Crystal record: MnZn2S3 (I-4m2)

This crystal was modelled from MnHg2S3 (I-4m2; itself made from HgS by substitution) by replacing Hg by Zn.

Method
The DFT code relaxed the cell in PBEsol, with the DFT code's soft PAW datasets, plane waves to 420 eV, Gaussian smearing of 0.02 eV. That geometry also served for the hybrid HSE06. A copy was also relaxed with the machine-learned potential MACE-MPA-0.

Computing times, on virtual CPUs of a shared Intel Xeon (Granite Rapids) server
Method | k-points | One run
PBEsol | 5×5×5 | 3.8 min on 2 CPUs
r2SCAN+rVV10 | 5×5×5 | 4.7 min on 2 CPUs
HSE06 | 3×3×3 | 4.1 min on 4 CPUs
MACE-MPA-0 | n/a | under 1 s on 1 CPU
One run is the wall time to compute the 12-atom cell from scratch, at fixed geometry with those k-points, plus any analysis of its bands, orbitals and charges, which differs between methods.

The formation energy's elemental references include antiferromagnetic fcc Mn and the S8 molecule. Bulk MnZn2S3 was computed with one antiparallel order, which can lower its symmetry. At its relaxed geometry under PBEsol, the parallel order ends about 285 meV per magnetic atom higher, and no other order was tried.

Properties
Property | PBEsol | HSE06 | MACE-MPA-0
Band gap (eV) | 1.73 | 3.62 | n/a
Formation energy (eV/atom) | −0.728 | n/a | −0.739
Volume per atom (Å³) | 19.32 | n/a | 20.75
Bulk modulus (GPa) | n/a | n/a | 65

In PBEsol the gap is nearly direct; the valence edge is mainly Mn d and S p; the conduction edge is mainly Mn d.

Stability
At 0 K, MACE-MPA-0 finds no imaginary vibration in a supercell of 24 atoms.

Structure
The crystal is tetragonal (I-4m2). Its 12-atom cell in extended XYZ format, in Å:
12
Lattice="1.8841 -8.1639 -1.8841 1.884 8.1639 -1.8842 3.768 0.0001 3.7679" pbc="T T T"
S 3.768 1.38 1.884
S 5.652 -1.38 0
S 1.884 4.082 0
S 3.768 1.38 -1.884
S 1.884 -1.38 0
S 3.768 -4.082 1.884
Mn 1.884 0 1.884
Mn 1.884 0 -1.884
Zn 3.768 -2.735 0
Zn 3.768 2.735 0
Zn 1.884 5.429 -1.884
Zn 1.884 -5.429 -1.884